Relaxed structures: Hf3TiO8

One point defect at a time was put into Hf3TiO8: O vacancy (site 1 of 3); O vacancy (site 2 of 3); Hf vacancy (site 2 of 2). The perfect cell has 36 atoms. Its lattice was held, and the atoms relaxed.

Hf3TiO8 (C222), relaxed in PBE (Quantum ESPRESSO):
{"group": "C222", "cell": {"a": 5.603, "b": 10.429, "c": 5.61}, "sites": [["Hf", "2a", 0, 0, 0], ["Hf", "4k", 0.25, 0.25, 0.2547], ["O", "4g", 0, 0.2014, 0], ["O", "4h", 0, 0.3039, 0.5], ["O", "8l", 0.2435, 0.4569, 0.2585], ["Ti", "2c", 0, 0.5, 0.5]]}

A neutral O vacancy (site 1 of 3) in Hf3TiO8 (C222), 36-atom cell, relaxed in PBE (Quantum ESPRESSO):
35
Lattice="7.9289 -0.0046 0 -1.9857 5.9479 5.2144 1.9857 -5.9479 5.2144" pbc="T T T"
O 3.939 0.063 2.136
O 0.029 -0.046 2.165
Hf 3.967 -1.981 2.598
Ti 7.922 -1.983 2.611
Ti 3.963 1.98 2.608
Hf -0.001 1.982 2.653
O 1.922 -2 3.045
O 6.007 -1.957 3.049
O 2.07 1.985 3.126
O 5.856 1.975 3.126
O 3.96 -1.999 4.695
O 7.934 -1.944 4.651
O -0.001 1.982 4.745
Hf 5.937 -5.927 5.199
Hf 1.969 -1.974 5.215
Hf 5.961 -2.009 5.199
Hf 2.027 1.958 5.222
Hf 5.9 2.002 5.222
Hf -1.971 5.939 5.215
O 1.985 -3.966 5.747
O 5.949 -3.968 5.666
O 5.88 0.016 5.71
O 2.047 3.944 5.71
O 2.051 -0.003 5.771
O 5.876 3.962 5.771
O 5.974 -2.051 7.35
O 1.954 -1.937 7.38
O 2.028 1.918 7.377
O 5.899 2.042 7.377
Ti 1.991 -0.005 7.825
Hf 5.946 -0.007 7.813
O 0.061 0.016 8.26
O 3.905 -0.031 8.263
O 1.978 -0.044 9.865
O 5.953 0.011 9.909

A neutral O vacancy (site 2 of 3) in Hf3TiO8 (C222), 36-atom cell, relaxed in PBE (Quantum ESPRESSO):
35
Lattice="7.9289 -0.0046 0 -1.9857 5.9479 5.2144 1.9857 -5.9479 5.2144" pbc="T T T"
O 7.922 -0.072 2.148
O 3.967 0.068 2.175
Hf 3.964 -1.979 2.607
Ti 7.94 -1.992 2.606
Hf -0.001 1.982 2.596
Ti 3.963 1.98 2.68
O 6.007 -2.022 3.048
O 1.925 -1.949 3.059
O 1.989 1.97 3.079
O 5.937 1.99 3.079
O 7.93 -2.014 4.644
O 3.963 1.98 4.648
O 3.967 -1.963 4.71
Hf 5.928 -5.912 5.215
Hf 1.962 -1.958 5.212
Hf 5.97 -2.024 5.215
Hf 1.968 1.972 5.213
Hf 5.958 1.988 5.213
Hf -1.965 5.923 5.212
O 1.985 -3.966 5.704
O 5.992 -0.005 5.715
O 1.934 3.965 5.715
O 5.949 -3.968 5.776
O 1.928 0.017 5.759
O 5.999 3.943 5.759
O 5.946 -2.056 7.389
O 1.99 -1.916 7.363
O 1.934 1.928 7.364
O 5.992 2.032 7.364
Ti 1.972 0.004 7.821
Hf 5.948 -0.009 7.822
O 0.058 -0.034 8.273
O 3.905 0.034 8.263
O 1.982 0.026 9.858
O 5.945 -0.025 9.924

A neutral Hf vacancy (site 2 of 2) in Hf3TiO8 (C222), 36-atom cell, spin-polarized, relaxed in PBE (Quantum ESPRESSO):
35
Lattice="7.9289 -0.0046 0 -1.9857 5.9479 5.2144 1.9857 -5.9479 5.2144" pbc="T T T"
O 7.929 -0.345 2.043
O 4.014 0.029 2.05
Ti 3.963 1.98 2.386
Hf 3.967 -1.942 2.576
Ti 7.943 -2.151 2.712
O 5.993 -2.062 3.036
O 1.949 -2.049 3.06
O 2.384 1.901 3.25
O 5.542 2.059 3.25
O 7.936 -2.015 4.647
O 3.968 -1.891 4.68
O -0.001 1.982 4.723
Hf 1.976 -5.838 5.201
Hf 1.993 -2.094 5.201
Hf 5.949 -1.961 5.159
Hf 1.879 1.944 5.215
O 3.963 1.98 5.15
Hf 6.048 2.016 5.215
O 5.949 -3.968 5.641
O 1.985 -3.966 5.679
O 6.027 0.016 5.683
O 1.9 3.944 5.683
O 1.901 -0.059 5.814
O 6.026 4.019 5.814
O 5.899 -2.017 7.265
O 1.983 -1.643 7.257
O 1.965 1.959 7.389
O 5.962 2.001 7.389
Hf 5.945 -0.046 7.791
Ti 1.969 0.163 7.927
O 0.034 0.065 8.274
O 3.919 0.074 8.25
O 5.944 -0.097 9.894
O 1.977 0.027 9.862
Hf 3.964 -0.027 10.374
